Relaxed structures: In3Al2P2Sb3

A uniaxial stress strained In3Al2P2Sb3 along [1-100]. Positive strain is tensile. Indices refer to the conventional cell of the ordered crystal (R3m). The atoms and the rest of the lattice relaxed, so that the only stress is the imposed one.

In3Al2P2Sb3 (R3m), relaxed in N12 (VASP):
{"group": "R3m", "cell": {"a": 4.28, "c": 53.198}, "sites": [["Al", "3a", 0, 0, 0.0025], ["Al", "3a", 0, 0, 0.3908], ["In", "3a", 0, 0, 0.2029], ["In", "3a", 0, 0, 0.6104], ["In", "3a", 0, 0, 0.7953], ["P", "3a", 0, 0, 0.0466], ["P", "3a", 0, 0, 0.6579], ["Sb", "3a", 0, 0, 0.2552], ["Sb", "3a", 0, 0, 0.4405], ["Sb", "3a", 0, 0, 0.8478]]}

In3Al2P2Sb3 (R3m), -1.5% uniaxial strain along [1-100], relaxed in r2SCAN (our DFT code):
{"group": "Cm", "cell": {"a": 7.371, "b": 4.347, "c": 18.068, "beta": 97.48}, "sites": [["Al", "2a", 0.1085, 0.5, 0.8254], ["Al", "2a", 0.4984, 0.5, 0.9925], ["In", "2a", 0.2022, 0, 0.6127], ["In", "2a", 0.2954, 0.5, 0.3917], ["In", "2a", 0.3892, 0, 0.1707], ["P", "2a", 0.3436, 0, 0.0279], ["P", "2a", 0.4536, 0.5, 0.8601], ["Sb", "2a", 0.0594, 0.5, 0.677], ["Sb", "2a", 0.153, 0, 0.4564], ["Sb", "2a", 0.2468, 0.5, 0.2356]]}

In3Al2P2Sb3 (R3m), -1.5% uniaxial strain along [1-100], relaxed in PBEsol (our DFT code):
{"group": "Cm", "cell": {"a": 7.337, "b": 4.325, "c": 17.983, "beta": 97.45}, "sites": [["Al", "2a", 0.1086, 0.5, 0.8264], ["Al", "2a", 0.4985, 0.5, 0.9931], ["In", "2a", 0.2021, 0, 0.6128], ["In", "2a", 0.2955, 0.5, 0.3912], ["In", "2a", 0.389, 0, 0.1698], ["P", "2a", 0.3438, 0, 0.0272], ["P", "2a", 0.4538, 0.5, 0.86], ["Sb", "2a", 0.0592, 0.5, 0.6775], ["Sb", "2a", 0.153, 0, 0.4566], ["Sb", "2a", 0.2465, 0.5, 0.2354]]}

In3Al2P2Sb3 (R3m), -1.5% uniaxial strain along [1-100], relaxed in HSEsol (our DFT code):
{"group": "Cm", "cell": {"a": 7.305, "b": 4.302, "c": 17.876, "beta": 97.51}, "sites": [["Al", "2a", 0.1078, 0.5, 0.8245], ["Al", "2a", 0.4982, 0.5, 0.9934], ["In", "2a", 0.2024, 0, 0.6119], ["In", "2a", 0.296, 0.5, 0.392], ["In", "2a", 0.3898, 0, 0.1717], ["P", "2a", 0.3436, 0, 0.0285], ["P", "2a", 0.4534, 0.5, 0.8601], ["Sb", "2a", 0.0592, 0.5, 0.676], ["Sb", "2a", 0.1528, 0, 0.456], ["Sb", "2a", 0.2467, 0.5, 0.236]]}

In3Al2P2Sb3 (R3m), -1.5% uniaxial strain along [1-100], relaxed in HSE06 (our DFT code):
{"group": "Cm", "cell": {"a": 7.363, "b": 4.337, "c": 18.041, "beta": 97.49}, "sites": [["Al", "2a", 0.1083, 0.5, 0.8246], ["Al", "2a", 0.4982, 0.5, 0.9929], ["In", "2a", 0.2023, 0, 0.6123], ["In", "2a", 0.2959, 0.5, 0.392], ["In", "2a", 0.3897, 0, 0.1714], ["P", "2a", 0.3435, 0, 0.0283], ["P", "2a", 0.4538, 0.5, 0.8603], ["Sb", "2a", 0.0591, 0.5, 0.6765], ["Sb", "2a", 0.1527, 0, 0.4561], ["Sb", "2a", 0.2465, 0.5, 0.2358]]}

In3Al2P2Sb3 (R3m), +1.5% uniaxial strain along [1-100], relaxed in r2SCAN (our DFT code):
{"group": "Cm", "cell": {"a": 7.596, "b": 4.296, "c": 18.019, "beta": 98.38}, "sites": [["Al", "2a", 0.1078, 0.5, 0.8254], ["Al", "2a", 0.4964, 0.5, 0.9927], ["In", "2a", 0.2065, 0, 0.6132], ["In", "2a", 0.2993, 0.5, 0.3923], ["In", "2a", 0.3918, 0, 0.1714], ["P", "2a", 0.3417, 0, 0.0278], ["P", "2a", 0.4527, 0.5, 0.8597], ["Sb", "2a", 0.0586, 0.5, 0.6763], ["Sb", "2a", 0.1513, 0, 0.4559], ["Sb", "2a", 0.2438, 0.5, 0.2353]]}

In3Al2P2Sb3 (R3m), +1.5% uniaxial strain along [1-100], relaxed in PBEsol (our DFT code):
{"group": "Cm", "cell": {"a": 7.56, "b": 4.277, "c": 17.926, "beta": 98.41}, "sites": [["Al", "2a", 0.1086, 0.5, 0.8265], ["Al", "2a", 0.4969, 0.5, 0.9934], ["In", "2a", 0.2063, 0, 0.6133], ["In", "2a", 0.2987, 0.5, 0.392], ["In", "2a", 0.3915, 0, 0.1706], ["P", "2a", 0.3413, 0, 0.0271], ["P", "2a", 0.4528, 0.5, 0.8595], ["Sb", "2a", 0.0586, 0.5, 0.6767], ["Sb", "2a", 0.1512, 0, 0.456], ["Sb", "2a", 0.2441, 0.5, 0.235]]}

In3Al2P2Sb3 (R3m), +1.5% uniaxial strain along [1-100], relaxed in HSEsol (our DFT code):
{"group": "Cm", "cell": {"a": 7.527, "b": 4.261, "c": 17.813, "beta": 98.41}, "sites": [["Al", "2a", 0.1078, 0.5, 0.8246], ["Al", "2a", 0.497, 0.5, 0.9936], ["In", "2a", 0.2059, 0, 0.6125], ["In", "2a", 0.299, 0.5, 0.3927], ["In", "2a", 0.392, 0, 0.1725], ["P", "2a", 0.342, 0, 0.0284], ["P", "2a", 0.4528, 0.5, 0.8597], ["Sb", "2a", 0.058, 0.5, 0.6752], ["Sb", "2a", 0.1512, 0, 0.4554], ["Sb", "2a", 0.2444, 0.5, 0.2355]]}

In3Al2P2Sb3 (R3m), +1.5% uniaxial strain along [1-100], relaxed in HSE06 (our DFT code):
{"group": "Cm", "cell": {"a": 7.587, "b": 4.297, "c": 17.98, "beta": 98.38}, "sites": [["Al", "2a", 0.1075, 0.5, 0.8246], ["Al", "2a", 0.4968, 0.5, 0.9931], ["In", "2a", 0.2059, 0, 0.6128], ["In", "2a", 0.299, 0.5, 0.3927], ["In", "2a", 0.392, 0, 0.1722], ["P", "2a", 0.3422, 0, 0.0282], ["P", "2a", 0.4528, 0.5, 0.8599], ["Sb", "2a", 0.0581, 0.5, 0.6756], ["Sb", "2a", 0.1513, 0, 0.4555], ["Sb", "2a", 0.2445, 0.5, 0.2353]]}

In3Al2P2Sb3 (R3m), +3% uniaxial strain along [1-100], relaxed in r2SCAN (our DFT code):
{"group": "Cm", "cell": {"a": 7.708, "b": 4.277, "c": 17.987, "beta": 98.78}, "sites": [["Al", "2a", 0.1068, 0.5, 0.8255], ["Al", "2a", 0.4951, 0.5, 0.9928], ["In", "2a", 0.2082, 0, 0.6135], ["In", "2a", 0.3008, 0.5, 0.3927], ["In", "2a", 0.3934, 0, 0.1718], ["P", "2a", 0.3414, 0, 0.0277], ["P", "2a", 0.4523, 0.5, 0.8595], ["Sb", "2a", 0.0581, 0.5, 0.6759], ["Sb", "2a", 0.1507, 0, 0.4556], ["Sb", "2a", 0.2434, 0.5, 0.2351]]}

In3Al2P2Sb3 (R3m), +3% uniaxial strain along [1-100], relaxed in PBEsol (our DFT code):
{"group": "Cm", "cell": {"a": 7.672, "b": 4.253, "c": 17.893, "beta": 98.86}, "sites": [["Al", "2a", 0.108, 0.5, 0.8265], ["Al", "2a", 0.4959, 0.5, 0.9935], ["In", "2a", 0.2083, 0, 0.6136], ["In", "2a", 0.3006, 0.5, 0.3923], ["In", "2a", 0.3929, 0, 0.1711], ["P", "2a", 0.3405, 0, 0.027], ["P", "2a", 0.4522, 0.5, 0.8593], ["Sb", "2a", 0.0583, 0.5, 0.6763], ["Sb", "2a", 0.1504, 0, 0.4557], ["Sb", "2a", 0.2429, 0.5, 0.2348]]}

In3Al2P2Sb3 (R3m), +3% uniaxial strain along [1-100], relaxed in N12 (VASP):
{"group": "Cm", "cell": {"a": 7.635, "b": 4.235, "c": 17.843, "beta": 98.78}, "sites": [["Al", "2a", 0.1078, 0.5, 0.8274], ["Al", "2a", 0.4946, 0.5, 0.9926], ["In", "2a", 0.2087, 0, 0.6146], ["In", "2a", 0.3009, 0.5, 0.3921], ["In", "2a", 0.3927, 0, 0.1698], ["P", "2a", 0.3402, 0, 0.0261], ["P", "2a", 0.4523, 0.5, 0.8597], ["Sb", "2a", 0.0588, 0.5, 0.6778], ["Sb", "2a", 0.151, 0, 0.456], ["Sb", "2a", 0.2429, 0.5, 0.2339]]}

In3Al2P2Sb3 (R3m), +3% uniaxial strain along [1-100], relaxed in HSEsol (our DFT code):
{"group": "Cm", "cell": {"a": 7.638, "b": 4.242, "c": 17.782, "beta": 98.81}, "sites": [["Al", "2a", 0.1069, 0.5, 0.8247], ["Al", "2a", 0.4958, 0.5, 0.9937], ["In", "2a", 0.2075, 0, 0.6128], ["In", "2a", 0.3006, 0.5, 0.3931], ["In", "2a", 0.3937, 0, 0.173], ["P", "2a", 0.3414, 0, 0.0283], ["P", "2a", 0.4521, 0.5, 0.8594], ["Sb", "2a", 0.0575, 0.5, 0.6747], ["Sb", "2a", 0.1506, 0, 0.455], ["Sb", "2a", 0.2438, 0.5, 0.2353]]}

In3Al2P2Sb3 (R3m), +3% uniaxial strain along [1-100], relaxed in HSE06 (our DFT code):
{"group": "Cm", "cell": {"a": 7.7, "b": 4.279, "c": 17.948, "beta": 98.76}, "sites": [["Al", "2a", 0.1063, 0.5, 0.8246], ["Al", "2a", 0.4956, 0.5, 0.9932], ["In", "2a", 0.2072, 0, 0.6131], ["In", "2a", 0.3006, 0.5, 0.3931], ["In", "2a", 0.3938, 0, 0.1727], ["P", "2a", 0.342, 0, 0.0282], ["P", "2a", 0.4523, 0.5, 0.8597], ["Sb", "2a", 0.0574, 0.5, 0.6751], ["Sb", "2a", 0.1507, 0, 0.4552], ["Sb", "2a", 0.2442, 0.5, 0.2351]]}

In3Al2P2Sb3 (R3m), +3% uniaxial strain along [1-100], other dimensions held, relaxed in r2SCAN (our DFT code):
{"group": "Cm", "cell": {"a": 7.708, "b": 4.321, "c": 18.059, "beta": 98.18}, "sites": [["Al", "2a", 0.0049, 0, 0.0073], ["Al", "2a", 0.3927, 0, 0.1749], ["In", "2a", 0.1074, 0.5, 0.8279], ["In", "2a", 0.1994, 0, 0.6072], ["In", "2a", 0.2919, 0.5, 0.3866], ["P", "2a", 0.047, 0, 0.1403], ["P", "2a", 0.1584, 0.5, 0.9719], ["Sb", "2a", 0.2572, 0, 0.7649], ["Sb", "2a", 0.3493, 0.5, 0.5445], ["Sb", "2a", 0.4417, 0, 0.3244]]}

In3Al2P2Sb3 (R3m), +3% uniaxial strain along [1-100], other dimensions held, relaxed in PBEsol (our DFT code):
{"group": "Cm", "cell": {"a": 7.672, "b": 4.301, "c": 17.97, "beta": 98.18}, "sites": [["Al", "2a", 0.0043, 0, 0.0066], ["Al", "2a", 0.3916, 0, 0.1739], ["In", "2a", 0.1077, 0.5, 0.8286], ["In", "2a", 0.2, 0, 0.6076], ["In", "2a", 0.2919, 0.5, 0.3865], ["P", "2a", 0.047, 0, 0.1405], ["P", "2a", 0.1592, 0.5, 0.9725], ["Sb", "2a", 0.2571, 0, 0.7651], ["Sb", "2a", 0.3496, 0.5, 0.5445], ["Sb", "2a", 0.4416, 0, 0.3241]]}

In3Al2P2Sb3 (R3m), +3% uniaxial strain along [1-100], other dimensions held, relaxed in HSEsol (our DFT code):
{"group": "Cm", "cell": {"a": 7.638, "b": 4.282, "c": 17.85, "beta": 98.2}, "sites": [["Al", "2a", 0.0042, 0, 0.0064], ["Al", "2a", 0.3927, 0, 0.1756], ["In", "2a", 0.1071, 0.5, 0.8269], ["In", "2a", 0.1995, 0, 0.6069], ["In", "2a", 0.2923, 0.5, 0.3872], ["P", "2a", 0.0472, 0, 0.1404], ["P", "2a", 0.1584, 0.5, 0.9713], ["Sb", "2a", 0.2569, 0, 0.7647], ["Sb", "2a", 0.3494, 0.5, 0.545], ["Sb", "2a", 0.4422, 0, 0.3255]]}

In3Al2P2Sb3 (R3m), +3% uniaxial strain along [1-100], other dimensions held, relaxed in HSE06 (our DFT code):
{"group": "Cm", "cell": {"a": 7.7, "b": 4.316, "c": 18.017, "beta": 98.19}, "sites": [["Al", "2a", 0.0044, 0, 0.0069], ["Al", "2a", 0.3931, 0, 0.1757], ["In", "2a", 0.107, 0.5, 0.8272], ["In", "2a", 0.1996, 0, 0.6069], ["In", "2a", 0.2926, 0.5, 0.387], ["P", "2a", 0.047, 0, 0.1401], ["P", "2a", 0.158, 0.5, 0.9714], ["Sb", "2a", 0.2565, 0, 0.7648], ["Sb", "2a", 0.3493, 0.5, 0.5449], ["Sb", "2a", 0.4424, 0, 0.3251]]}
